Relaxed structures: Ni

Films of Ni with (001) faces were cut to different thicknesses. Each has the bulk's composition, and bare surfaces. The in-plane lattice was held at the bulk's, and all atoms relaxed.

The (001) surface of Ni (Fm-3m), 3.5 Å film, spin-polarized, relaxed in PBEsol (VASP):
2
Lattice="2.4479 0 0 0 2.4479 0 0 0 14.7312" pbc="T T F"
Ni 1.224 1.224 6.558
Ni 0 0 8.173

The (001) surface of Ni (Fm-3m), 6.9 Å film, spin-polarized, relaxed in PBEsol (VASP):
4
Lattice="2.4479 0 0 0 2.4479 0 0 0 18.1936" pbc="T T F"
Ni 1.224 1.224 6.547
Ni 0 0 8.22
Ni 1.224 1.224 9.974
Ni 0 0 11.647
